Relaxed structures: GeSn5N8

One point defect at a time was put into GeSn5N8: N vacancy (next to 1 Ge and 3 Sn); N vacancy (next to 4 Sn); Ge-on-Sn antisite (4-fold site). The perfect cell has 28 atoms. Its lattice was held, and the atoms relaxed.

A neutral N vacancy (next to 1 Ge and 3 Sn) in GeSn5N8 (F-43m), 28-atom cell, spin-polarized, relaxed in PBEsol (VASP):
27
Lattice="-4.4583 0 -4.4583 -4.4583 0 4.4583 0 8.9166 0" pbc="T T T"
Sn -3.367 3.327 -3.367
N -3.422 5.476 -3.422
N -3.296 1.129 -3.296
Sn -5.574 5.564 -3.34
N -5.577 7.721 -3.257
Sn -6.683 2.228 -2.224
Sn -2.232 6.696 -2.232
Sn -1.172 3.389 -1.172
Sn -3.363 1.154 -1.134
N -3.366 3.354 -1.14
Sn -7.798 5.564 -1.116
N -5.584 5.582 -1.125
N -7.716 7.721 -1.119
Sn -5.547 7.782 -1.089
N -5.489 1.036 -1.03
N -1.04 5.497 -1.04
N -3.378 7.913 -1.009
Ge -4.46 4.493 -0.002
Ge -0.024 8.887 -0.024
N -3.419 1.045 1.04
N -1.055 3.391 0.992
Sn -5.592 1.154 1.095
N -5.598 3.354 1.093
N -3.325 5.587 1.133
Sn -3.311 7.806 1.148
N -5.467 7.913 1.081
N -3.466 3.391 3.404

A neutral N vacancy (next to 4 Sn) in GeSn5N8 (F-43m), 28-atom cell, spin-polarized, relaxed in PBEsol (VASP):
27
Lattice="-4.4583 0 -4.4583 -4.4583 0 4.4583 0 8.9166 0" pbc="T T T"
N -3.429 5.475 -3.415
N -3.352 1.151 -3.301
Sn -2.244 6.692 -2.214
N -5.594 5.571 -1.153
Sn -3.372 1.111 -1.086
N -1.158 1.151 -1.106
N -3.319 3.323 -1.139
Sn -5.588 7.818 -1.104
N -5.517 1.027 -1.017
N -1.043 5.475 -1.03
N -3.435 7.869 -1.023
Ge -0.004 0.008 0.004
Ge -4.456 4.455 -0.002
N -5.508 7.873 1.05
N -3.441 1.027 1.059
Sn -5.575 1.109 1.117
Sn -7.767 3.342 1.087
N -5.6 3.325 1.142
N -3.305 5.571 1.136
Sn -1.096 5.622 1.096
Sn -3.354 7.818 1.13
N -1.137 7.775 1.137
Sn -2.106 2.316 2.106
Sn -5.545 3.342 3.309
Sn -3.337 5.549 3.337
N -3.335 7.755 3.335
N -3.43 3.401 3.43

A neutral Ge-on-Sn antisite (4-fold site) in GeSn5N8 (F-43m), 28-atom cell, relaxed in PBEsol (VASP):
{"group": "P-4m2", "cell": {"a": 6.305, "c": 8.917}, "sites": [["Ge", "1d", 0, 0, 0.5], ["Ge", "2g", 0, 0.5, 0.2505], ["N", "4j", 0, 0.2466, 0.121], ["N", "4j", 0, 0.2527, 0.6248], ["N", "4k", 0.2304, 0.5, 0.8628], ["N", "4k", 0.2565, 0.5, 0.3762], ["Sn", "1b", 0.5, 0.5, 0], ["Sn", "4j", 0, 0.2474, 0.871], ["Sn", "4k", 0.2469, 0.5, 0.6214]]}
